Crystal record: Na3V2MnO6 (P-1)

The starting structure is that of Li3V2FeO6 (C2/m), with Li replaced by Na, and Fe replaced by Mn.

VASP relaxed the atoms and the lattice in PBE+U, with PBE PAW potentials (O, Na_pv, V_pv, Mn_pv), a 520 eV cutoff, Gaussian smearing of 0.05 eV, U = 3.25 eV on V d, U = 3.9 eV on Mn d and 4×4×3 k-points along the computed cell's own vectors. r2SCAN was run once at that geometry, with no U, from the same starting spins. The spins are collinear and spin–orbit coupling is left out, so no moment has an orbital part. An atom's moment is the part within a sphere round it, so the atoms' moments needn't add up to the cell's. In a test, such moments on V to Ni lay typically 0.2 to 0.4 μB from measured ordered moments. In a test, a search of spin orders like the one below ended with antiparallel spins for three in four known antiferromagnets, and with parallel ones for seven in eight ferromagnets.

Computing times, on virtual CPUs of a shared Intel Xeon server
Method | k-points | Work | Runs | Total CPU time
PBE+U (VASP) | 4×4×3 | 1 cell of 24 atoms, relaxed | 25 | 58 h
r2SCAN (VASP) | 4×4×3 | 1 cell of 24 atoms, fixed geometry | 1 | 2.7 h
A total includes any relaxation, mostly from another method's geometry, and further runs for band edges, spin states, other properties or references, whose cells and meshes can differ.

The PBE+U formation energy is against the pure elements, each relaxed by the same method but with no U on V or Mn. It includes the fitted corrections of Wang et al. (2021) that the Materials Project uses: −0.687 eV for each O, −1.700 eV for each V and −1.668 eV for each Mn. In a test on known compounds, such values lay typically 0.05 eV per atom from measured enthalpies, and over 0.18 in one case of ten. It doesn't show whether the crystal is stable against other compounds.

The crystal is triclinic (P-1). Its 24-atom cell in JSON:
{"lattice_angstrom": [[0.0425, 6.0513, 0.0734], [-1.6684, 0.0646, 6.2498], [7.0745, -1.4639, -0.183]], "species": ["O", "O", "O", "O", "O", "O", "O", "O", "O", "O", "O", "O", "Na", "Na", "Na", "Na", "Na", "Na", "V", "V", "V", "V", "Mn", "Mn"], "fractional": [[0.1633, 0.8838, 0.68], [0.3367, 0.1162, 0.32], [0.3366, 0.5513, 0.3511], [0.1634, 0.4487, 0.6489], [0.0205, 0.2186, 0.0206], [0.4795, 0.7814, 0.9794], [0.6633, 0.8838, 0.68], [0.8367, 0.1162, 0.32], [0.8366, 0.5513, 0.3511], [0.6634, 0.4487, 0.6489], [0.5205, 0.2186, 0.0206], [0.9795, 0.7814, 0.9794], [0.25, 0.5, 0.0], [0.4163, 0.1671, 0.6688], [0.0837, 0.8329, 0.3312], [0.75, 0.5, 0.0], [0.9163, 0.1671, 0.6688], [0.5837, 0.8329, 0.3312], [0.4136, 0.6679, 0.6656], [0.0864, 0.3321, 0.3344], [0.9136, 0.6679, 0.6656], [0.5864, 0.3321, 0.3344], [0.25, 0.0, 0.0], [0.75, 0.0, 0.0]]}

Spin moments in μB, in the same order of atoms:
PBE+U: −0.01 −0.01 0.00 0.00 0.04 0.04 0.01 0.01 0.00 0.00 −0.05 −0.05 0.00 0.00 0.00 0.00 0.00 0.00 1.85 1.85 −1.85 −1.85 −3.94 3.95
r2SCAN: −0.02 −0.02 0.01 0.01 0.04 0.04 0.02 0.02 −0.01 −0.01 −0.04 −0.04 0.00 0.00 0.00 0.00 0.00 0.00 1.76 1.76 −1.76 −1.76 −3.84 3.84

Net spin moment of the 24-atom cell: PBE+U gives 0.00 μB, r2SCAN gives 0.01 μB
Formation energy: PBE+U gives −2.233 eV/atom
Volume: PBE+U gives 11.09 Å³ per atom

In PBE+U the state given has antiparallel spins that cancel, and a gap at the computed k-points. Its spins started with sizes of 3 μB on V and 5 μB on Mn. The cell was doubled to hold this order. The crystal was first relaxed from a start with parallel spins, and two other patterns of signs were then tried at that geometry. The lower lay 203 meV per atom of Mn or V below the first state, so it was relaxed in its turn and is the one given. The first had parallel spins, with a net moment of 16.00 μB for this cell. An order that wasn't tried may lie lower. The relaxation kept the symmetry of the atoms and their starting spins. Any distortions of under 0.02 Å were then averaged out. The crystal started in the space group C2/m and ended in P-1. That change may belong to this one state at 0 K, and need not be seen in a sample.